Relaxed structures: In2PAs

Films of In2PAs with (110) faces were cut to different thicknesses. Each has the bulk's composition, and bare surfaces. The in-plane lattice was held at the bulk's, and all atoms relaxed.

The (110) surface of In2PAs (I-42d), 4.2 Å film, relaxed in PBEsol (GPAW):
8
Lattice="7.3109 0 0 -2.4312 6.8948 0 0 0 15.2058" pbc="T T F"
As 2.617 3.32 6.2
P -2.246 6.766 6.364
In 2.244 0.979 7.301
In 4.709 4.449 7.287
In 5.925 1.002 7.919
In 1.028 4.426 7.905
P -1.031 3.318 8.842
As 1.402 6.767 9.006

The (110) surface of In2PAs (I-42d), 6.3 Å film, relaxed in PBEsol (GPAW):
12
Lattice="7.3109 0 0 -2.4312 6.8948 0 0 0 17.3177" pbc="T T F"
As 2.403 3.49 6.245
P 4.866 6.893 6.36
In 2.238 0.975 6.894
In 4.731 4.446 6.944
In 6.343 0.74 8.648
P -1.042 3.325 8.659
In 1.42 4.114 8.67
As 1.407 6.765 8.659
In 2.265 1.013 10.424
In 4.7 4.402 10.374
P 2.437 3.461 10.957
As 7.258 0.02 11.073

The (110) surface of In2PAs (I-42d), 8.4 Å film, relaxed in PBEsol (GPAW):
16
Lattice="7.3109 0 0 -2.4312 6.8948 0 0 0 19.4296" pbc="T T F"
As 2.411 3.481 6.25
P 4.878 6.886 6.301
In 2.186 0.999 7.022
In 4.676 4.496 7.074
In 6.225 0.82 8.453
In 1.335 4.174 8.564
P -1.096 3.363 8.718
As 1.343 6.808 8.759
P 2.56 3.363 10.711
As -2.313 6.808 10.671
In 4.99 4.174 10.865
In 2.57 0.82 10.977
In 5.842 0.999 12.407
In 1.021 4.496 12.355
P 1.223 6.886 13.129
As 6.066 3.481 13.179
